Relaxed structures: Ba2CaPd3O6

The amount of Sr in Ba2CaPd3O6 was varied, by putting it in place of one Ba atom (8-fold site) in cells of 48 and 24 atoms. In each cell the atoms and the lattice relaxed.

Sr substituting for Ba (8-fold site) in Ba2CaPd3O6 (Fmmm), 12.5% Sr, relaxed in HSE06:
{"group": "C222", "cell": {"a": 11.43, "b": 14.973, "c": 8.745}, "sites": [["Ba", "2b", 0, 0.5, 0], ["Ba", "2c", 0, 0.5, 0.5], ["Ba", "2d", 0, 0, 0.5], ["Ba", "8l", 0.0148, 0.2478, 0.7508], ["Ca", "8l", 0.2483, 0.0797, 0.2508], ["O", "8l", 0.1301, 0.0543, 0.7545], ["O", "8l", 0.1318, 0.148, 0.0624], ["O", "8l", 0.1326, 0.1494, 0.4407], ["O", "8l", 0.1348, 0.3517, 0.0623], ["O", "8l", 0.1357, 0.3524, 0.4416], ["O", "8l", 0.1358, 0.4458, 0.7514], ["Pd", "4k", 0.25, 0.25, 0.0736], ["Pd", "4k", 0.25, 0.25, 0.429], ["Pd", "8l", 0.2477, 0.0981, 0.5949], ["Pd", "8l", 0.2481, 0.0973, 0.91], ["Sr", "2a", 0, 0, 0]]}

Sr substituting for Ba (8-fold site) in Ba2CaPd3O6 (Fmmm), 12.5% Sr, relaxed in PBEsol:
{"group": "C222", "cell": {"a": 11.247, "b": 14.881, "c": 8.693}, "sites": [["Ba", "2b", 0, 0.5, 0], ["Ba", "2c", 0, 0.5, 0.5], ["Ba", "2d", 0, 0, 0.5], ["Ba", "8l", 0.0195, 0.2481, 0.7508], ["Ca", "8l", 0.2481, 0.0792, 0.2508], ["O", "8l", 0.1274, 0.0546, 0.7545], ["O", "8l", 0.1292, 0.1479, 0.0634], ["O", "8l", 0.1302, 0.1495, 0.4394], ["O", "8l", 0.1325, 0.3518, 0.0634], ["O", "8l", 0.1332, 0.4455, 0.7514], ["O", "8l", 0.1332, 0.3524, 0.4402], ["Pd", "4k", 0.25, 0.25, 0.0768], ["Pd", "4k", 0.25, 0.25, 0.4253], ["Pd", "8l", 0.2477, 0.0979, 0.5939], ["Pd", "8l", 0.2481, 0.0969, 0.911], ["Sr", "2a", 0, 0, 0]]}

Sr substituting for Ba (8-fold site) in Ba2CaPd3O6 (Fmmm), 12.5% Sr, relaxed in r2SCAN:
{"group": "C222", "cell": {"a": 11.408, "b": 14.972, "c": 8.744}, "sites": [["Ba", "2b", 0, 0.5, 0], ["Ba", "2c", 0, 0.5, 0.5], ["Ba", "2d", 0, 0, 0.5], ["Ba", "8l", 0.0196, 0.2482, 0.7509], ["Ca", "8l", 0.2481, 0.0795, 0.2509], ["O", "8l", 0.1283, 0.0541, 0.7549], ["O", "8l", 0.13, 0.1477, 0.0632], ["O", "8l", 0.131, 0.1495, 0.4398], ["O", "8l", 0.1333, 0.3518, 0.0633], ["O", "8l", 0.1342, 0.3524, 0.4406], ["O", "8l", 0.1342, 0.4458, 0.7514], ["Pd", "4k", 0.25, 0.25, 0.0757], ["Pd", "4k", 0.25, 0.25, 0.4267], ["Pd", "8l", 0.2476, 0.098, 0.5944], ["Pd", "8l", 0.2481, 0.097, 0.9108], ["Sr", "2a", 0, 0, 0]]}

Sr substituting for Ba (8-fold site) in Ba2CaPd3O6 (Fmmm), 25% Sr, relaxed in HSE06:
{"group": "F222", "cell": {"a": 8.733, "b": 11.36, "c": 14.912}, "sites": [["Ba", "4d", 0.25, 0.25, 0.75], ["Ba", "8f", 0, 0.2336, 0], ["Ca", "8g", 0, 0, 0.3298], ["O", "16k", 0.003, 0.1183, 0.1963], ["O", "16k", 0.1895, 0.1171, 0.601], ["O", "16k", 0.1903, 0.1172, 0.3968], ["Pd", "8e", 0.1782, 0, 0.5], ["Pd", "16k", 0.1574, 0.0004, 0.8472], ["Sr", "4c", 0.25, 0.25, 0.25]]}

Sr substituting for Ba (8-fold site) in Ba2CaPd3O6 (Fmmm), 25% Sr, relaxed in PBEsol:
{"group": "F222", "cell": {"a": 8.679, "b": 11.182, "c": 14.824}, "sites": [["Ba", "4d", 0.25, 0.25, 0.75], ["Ba", "8f", 0, 0.2292, 0], ["Ca", "8g", 0, 0, 0.3294], ["O", "16k", 0.0031, 0.121, 0.1961], ["O", "16k", 0.1884, 0.1194, 0.601], ["O", "16k", 0.1892, 0.1197, 0.3967], ["Pd", "8e", 0.175, 0, 0.5], ["Pd", "16k", 0.1584, 0.0004, 0.8468], ["Sr", "4c", 0.25, 0.25, 0.25]]}

Sr substituting for Ba (8-fold site) in Ba2CaPd3O6 (Fmmm), 25% Sr, relaxed in r2SCAN:
{"group": "F222", "cell": {"a": 8.728, "b": 11.338, "c": 14.911}, "sites": [["Ba", "4d", 0.25, 0.25, 0.75], ["Ba", "8f", 0, 0.2291, 0], ["Ca", "8g", 0, 0, 0.3297], ["O", "16k", 0.0034, 0.1201, 0.1966], ["O", "16k", 0.1887, 0.1187, 0.601], ["O", "16k", 0.1896, 0.1188, 0.3966], ["Pd", "8e", 0.1762, 0, 0.5], ["Pd", "16k", 0.158, 0.0005, 0.8468], ["Sr", "4c", 0.25, 0.25, 0.25]]}
